Crystal record: Li2CrBr5 (Cm)

Li2CrBr5 was built from Li2MnBr5 (Cm) by replacing Mn by Cr.

Method
PBEsol: plane-wave DFT (VASP), gave the structure
HSE06: hybrid DFT (VASP), at the PBEsol geometry
MACE-MPA-0: machine-learned potential, relaxed for itself

Computing times, on virtual CPUs of a shared Intel Xeon server
Method | k-points | One run
PBEsol (VASP) | 4×4×3 | not given
HSE06 (VASP) | 2×2×2 | not given
MACE-MPA-0 | n/a | under 1 s on 1 CPU
PBEsol+DMFT (w2dynamics) | 8×6×6 | 13 min on 8 CPUs
One run is the wall time to compute the 16-atom cell from scratch, at fixed geometry with those k-points, plus any analysis of its bands, orbitals and charges, which differs between methods. DMFT's k-points and times are for primitive cells, which can have fewer atoms, and one run covers its bands and all the iterations of its loop.

The cell's proportions changed by 24% as it relaxed. The formation energy's elemental references include the Br2 molecule. Bulk Li2CrBr5 was computed with one antiparallel order, which can lower its symmetry. At its relaxed geometry under PBEsol, the parallel order ends within 15 meV per magnetic atom, so the true order is left open.

Properties
Property | PBEsol | HSE06 | MACE-MPA-0
Band gap (eV) | 0.75 | 2.32 | n/a
Formation energy (eV/atom) | −1.195 | n/a | −1.251
Volume per atom (Å³) | 25.94 | n/a | 29.09

In PBEsol the gap is nearly direct in this ordered cell; the valence edge is mainly Cr d and Br p; the conduction edge is mainly Cr d. Dynamical mean-field theory (PBEsol+DMFT in w2dynamics; U = 5.7 eV and J = 0.7 eV on Cr d; a static U of 3 eV on Br p) describes the paramagnet at 600 K. Such results depend on U and J, and a gap is typically 0.6 eV off. The paramagnet is an insulator, whose states are 48% Cr d just below the gap and 74% just above. It has a gap of about 1.0 eV and unscreened d moments of up to 3.1 μB.

Stability
At 0 K, MACE-MPA-0 finds a vibration that is very soft or unstable.

Structure
The crystal is monoclinic, Cm (No. 8), with a = 10.269 Å, b = 8.993 Å, c = 10.290 Å, β = 119.1°. Its sites are Li 4b (0.4865, 0.277, 0.9907), 4b (0.4866, 0.277, 0.4908); Cr 2a (0.2082, 0, 0.4283), 2a (0.2081, 0, 0.9287); Br 2a (0.1724, 0, 0.1668), 2a (0.4803, 0, 0.0620), 2a (0.9316, 0, 0.3037), 4b (0.2083, 0.273, 0.4326), 2a (0.1725, 0, 0.6672), 2a (0.4804, 0, 0.5617), 2a (0.9314, 0, 0.8036), 4b (0.2082, 0.273, 0.9328). Li has 5 Br at 2.61 to 2.75 Å; Cr has 6 Br at 2.44 to 2.66 Å.